Relaxed structures: Na3Ce2C4O12F

In Na3Ce2C4O12F, a fraction x of the Na atoms was replaced by Li. Every composition used one cell of 44 atoms with 6 of these sites, and the atoms and the lattice relaxed.

Na3Ce2C4O12F (P63/mmc), spin-polarized, relaxed in PBEsol:
{"group": "P6_3/mmc", "cell": {"a": 5.059, "c": 22.546}, "sites": [["C", "4e", 0, 0, 0.0632], ["C", "4f", "1/3", "2/3", 0.1758], ["Ce", "4f", "1/3", "2/3", 0.6453], ["F", "2d", "1/3", "2/3", 0.75], ["Na", "2b", 0, 0, 0.25], ["Na", "4f", "1/3", "2/3", 0.0251], ["O", "12k", 0.1473, 0.2945, 0.5623], ["O", "12k", 0.1866, 0.3732, 0.1745]]}
